Crystal record: CsFeSe2O8 (P321)

The starting structure is Materials Project mp-1213156.

VASP relaxed the atoms and the lattice in PBE+U, with PBE PAW potentials (O, Fe_pv, Se, Cs_sv), a 520 eV cutoff, Gaussian smearing of 0.05 eV, U = 5.3 eV on Fe d and 4×3×3 k-points along the computed cell's own vectors. r2SCAN was run once at that geometry, with no U, from the same starting spins. The spins are collinear and spin–orbit coupling is left out, so no moment has an orbital part. An atom's moment is the part within a sphere round it, so the atoms' moments needn't add up to the cell's. In a test, such moments on V to Ni lay typically 0.2 to 0.4 μB from measured ordered moments. In a test, a search of spin orders like the one below ended with antiparallel spins for three in four known antiferromagnets, and with parallel ones for seven in eight ferromagnets.

Computing times, on virtual CPUs of a shared server
Method | k-points | Work | Runs | Total CPU time
PBE+U (VASP) | 4×3×3 | 1 cell of 24 atoms, relaxed | 8 | 2.6 h
r2SCAN (VASP) | 4×3×3 | 1 cell of 24 atoms, fixed geometry | 1 | 82 min
A total includes any relaxation, mostly from another method's geometry, and further runs for band edges, spin states, other properties or references, whose cells and meshes can differ.

A machine-learned potential finds that the relaxed structure, once disturbed, distorts and gains about 41 meV per atom or more. The relaxed crystal lies within 0.1 Å of the higher symmetry P-3m1. In a test of crystals so near a higher symmetry, about one in twenty had stopped over 1 meV per atom short of its minimum. The PBE+U formation energy is against the pure elements, each relaxed by the same method but with no U on Fe. It includes the fitted corrections of Wang et al. (2021) that the Materials Project uses: −0.687 eV for each O and −2.256 eV for each Fe. In a test on known compounds, such values lay typically 0.05 eV per atom from measured enthalpies, and over 0.18 in one case of ten. It doesn't show whether the crystal is stable against other compounds.

The crystal is trigonal (P321). Its 24-atom cell in fractional coordinates:
a, b, c = 5.475, 8.836, 9.484 Å; α, β, γ = 90°, 90°, 90°
O 0.9975 0.8586 0.8343
O 0.7498 0.8586 0.5816
O 0.7527 0.1414 0.9159
O 0.2527 0.8586 0.5841
O 0.4975 0.1414 0.6657
O 0.2498 0.1414 0.9184
O 0 0.6133 0.6667
O 0.5 0.3867 0.8333
O 0.4975 0.8586 0.3343
O 0.2498 0.8586 0.0816
O 0.2527 0.1414 0.4159
O 0.7527 0.8586 0.0841
O 0.9975 0.1414 0.1657
O 0.7498 0.1414 0.4184
O 0.5 0.6133 0.1667
O 0 0.3867 0.3333
Fe 0 0 0
Fe 0.5 0 0.5
Se 0 0.7993 0.6667
Se 0.5 0.2007 0.8333
Se 0.5 0.7993 0.1667
Se 0 0.2007 0.3333
Cs 0 0.5 0
Cs 0.5 0.5 0.5

Spin moments in μB, in the same order of atoms:
PBE+U: 0.05 −0.06 0.06 −0.06 −0.05 0.06 −0.01 0.01 −0.05 0.06 −0.06 0.06 0.05 −0.06 0.01 −0.01 4.34 −4.34 −0.01 0.01 0.01 −0.01 0.00 0.00
r2SCAN: 0.06 −0.07 0.08 −0.08 −0.06 0.07 −0.02 0.02 −0.06 0.07 −0.08 0.08 0.06 −0.07 0.02 −0.02 4.16 −4.16 −0.01 0.01 0.01 −0.01 0.00 0.00

Property | Method and value
Net spin moment of the 24-atom cell | PBE+U gives 0.00 μB, r2SCAN gives 0.00 μB
Formation energy | PBE+U gives −1.441 eV/atom
Volume | PBE+U gives 19.12 Å³ per atom

In PBE+U the state given has antiparallel spins that cancel, and a gap at the computed k-points. Its spins started with sizes of 5 μB on Fe. The cell was doubled to hold this order. The crystal was first relaxed from a start with parallel spins, and two other patterns of signs were then tried at that geometry. The lower lay 8 meV per atom of Fe below the first state, so it was relaxed in its turn and is the one given. The first had parallel spins, with a net moment of 10.00 μB for this cell. So small a difference leaves the true order open. The relaxation kept the symmetry of the atoms and their starting spins. Any distortions of under 0.02 Å were then averaged out.